Relaxed structures: Cu2WO5

In Cu2WO5, every O atom was replaced by S or Se. Each began in the structure of Cu2WO5, and the atoms and the lattice relaxed within its symmetry.

Cu2WO5 (C2/m), spin-polarized, relaxed in PBEsol (VASP) (doubtful):
{"group": "C2/m", "cell": {"a": 9.54, "b": 6.531, "c": 8.099, "beta": 121.63}, "sites": [["Cu", "4e", 0.25, 0.25, 0], ["Cu", "4i", 0.0641, 0, 0.1994], ["O", "4i", 0.1567, 0, 0.0345], ["O", "4i", 0.1772, 0.5, 0.1622], ["O", "4i", 0.2398, 0.5, 0.5553], ["O", "8j", 0.041, 0.2713, 0.7584], ["W", "4i", 0.0858, 0.5, 0.3034]]}

Cu2WS5 (C2/m), relaxed in PBEsol (VASP):
{"group": "C2/m", "cell": {"a": 11.32, "b": 7.168, "c": 9.436, "beta": 120.82}, "sites": [["Cu", "4e", 0.25, 0.25, 0], ["Cu", "4i", 0.0562, 0, 0.214], ["S", "4i", 0.1445, 0, 0.0381], ["S", "4i", 0.1675, 0.5, 0.1502], ["S", "4i", 0.2287, 0.5, 0.572], ["S", "8j", 0.0531, 0.2516, 0.7353], ["W", "4i", 0.0812, 0.5, 0.3087]]}

Cu2WSe5 (C2/m), relaxed in PBEsol (VASP):
{"group": "C2/m", "cell": {"a": 11.949, "b": 7.436, "c": 9.849, "beta": 120.6}, "sites": [["Cu", "4e", 0.25, 0.25, 0], ["Cu", "4i", 0.0545, 0, 0.2172], ["Se", "4i", 0.1427, 0, 0.0379], ["Se", "4i", 0.1641, 0.5, 0.1438], ["Se", "4i", 0.2256, 0.5, 0.5772], ["Se", "8j", 0.0551, 0.2512, 0.7297], ["W", "4i", 0.0818, 0.5, 0.3093]]}
